Crystal record: K2AlInSb2 (Cm)

K2AlInSb2 was built from KInSb (C2/m) by making a 1 + 1 superlattice of In and Al (100) planes (on the ordered crystal's own axes).

Method
HSE06: hybrid DFT (our DFT code), gave the structure
r2SCAN: meta-GGA DFT (our DFT code), relaxed for itself
PET-OMAD-S: machine-learned potential, relaxed for itself
TPSS: meta-GGA DFT (VASP), at the HSE06 geometry

Computing times, on virtual CPUs of a shared AMD EPYC server
Method | k-points | One run
HSE06 (our DFT code) | 6×6×3 | 2.1 min on 2 CPUs
HSE06 (VASP) | 4×4×2 | not given
r2SCAN (our DFT code) | 6×6×3 | 72 s on 1 CPU
TPSS (VASP) | 6×6×3 | not given
sX-LDA (VASP) | 3×3×2 | not given
PET-OMAD-S | n/a | under 1 s on 1 CPU
One run is the wall time to compute the 6-atom cell from scratch, at fixed geometry with those k-points, plus any analysis of its bands, orbitals and charges, which differs between methods. Semilocal runs correct the energies, forces and stresses of HSE06 (VASP) for a coarse k-mesh, and a single run's time leaves them out.

Spin-orbit coupling is left out of the properties listed below, though the crystal holds Sb.

Structure
The crystal is monoclinic (Cm). Its primitive cell in fractional coordinates:
a, b, c = 4.535, 6.128, 8.2 Å; α, β, γ = 99.02°, 90°, 68.29°
K 0.1276 0.7449 0.6689
K 0.8829 0.2342 0.3271
Al 0.3731 0.2538 0.9586
In 0.6044 0.7912 0.0413
Sb 0.1844 0.6313 0.2169
Sb 0.8277 0.3446 0.7872

Stability
At 0 K, PET-OMAD-S finds no imaginary vibration in a supercell of 48 atoms.

Properties
Property | Method and value
Band gap (eV) | HSE06 gives 0.75, r2SCAN gives 0.62, TPSS gives 0.45
Formation energy (eV/atom) | HSE06 gives −0.419, r2SCAN gives −0.471, PET-OMAD-S gives −0.328
Volume per atom (Å³) | HSE06 gives 34.78, r2SCAN gives 34.67, PET-OMAD-S gives 33.68
Bulk modulus (GPa) | PET-OMAD-S gives 22
Harmonic-mean electron mass (m_e) | HSE06 gives 0.191, r2SCAN gives 0.203
Harmonic-mean hole mass (m_e) | HSE06 gives 0.46, r2SCAN gives 0.48

In HSE06 the gap is indirect.